Relaxed structures: Ga2TeSe

A uniaxial stress strained Ga2TeSe along [1-100]. Positive strain is tensile. The atoms and the rest of the lattice relaxed, so that the only stress is the imposed one.

Ga2TeSe (P-6m2), -1.6% uniaxial strain along [1-100], relaxed in PBE+D3(BJ) (VASP):
{"group": "Amm2", "cell": {"a": 16.318, "b": 3.949, "c": 6.704}, "sites": [["Ga", "4c", 0.0751, 0, 0.0006], ["Ga", "4c", 0.4256, 0, 0.3331], ["Se", "4c", 0.1435, 0, 0.3358], ["Te", "4c", 0.3424, 0, 0.9972]]}

Ga2TeSe (P-6m2), -0.8% uniaxial strain along [1-100], relaxed in PBE+D3(BJ) (VASP):
{"group": "Amm2", "cell": {"a": 16.292, "b": 3.941, "c": 6.758}, "sites": [["Ga", "4c", 0.0752, 0, 0.0003], ["Ga", "4c", 0.4254, 0, 0.3332], ["Se", "4c", 0.1434, 0, 0.3346], ["Te", "4c", 0.3424, 0, 0.9986]]}

Ga2TeSe (P-6m2), +0.8% uniaxial strain along [1-100], relaxed in PBE+D3(BJ) (VASP):
{"group": "Amm2", "cell": {"a": 16.237, "b": 3.927, "c": 6.867}, "sites": [["Ga", "4c", 0.0755, 0, 0.0005], ["Ga", "4c", 0.4251, 0, 0.6663], ["Se", "4c", 0.1432, 0, 0.668], ["Te", "4c", 0.3426, 0, 0.9985]]}

Ga2TeSe (P-6m2), +1.6% uniaxial strain along [1-100], relaxed in PBE+D3(BJ) (VASP):
{"group": "Amm2", "cell": {"a": 16.194, "b": 3.922, "c": 6.922}, "sites": [["Ga", "4c", 0.0758, 0, 0.0006], ["Ga", "4c", 0.4249, 0, 0.6665], ["Se", "4c", 0.1432, 0, 0.6687], ["Te", "4c", 0.3425, 0, 0.9975]]}

Ga2TeSe (P-6m2), +1.6% uniaxial strain along [1-100], other dimensions held, relaxed in PBE+D3(BJ) (VASP):
{"group": "Amm2", "cell": {"a": 16.262, "b": 3.933, "c": 6.922}, "sites": [["Ga", "4c", 0.0755, 0, 0.0005], ["Ga", "4c", 0.4251, 0, 0.6665], ["Se", "4c", 0.1426, 0, 0.6683], ["Te", "4c", 0.3431, 0, 0.998]]}
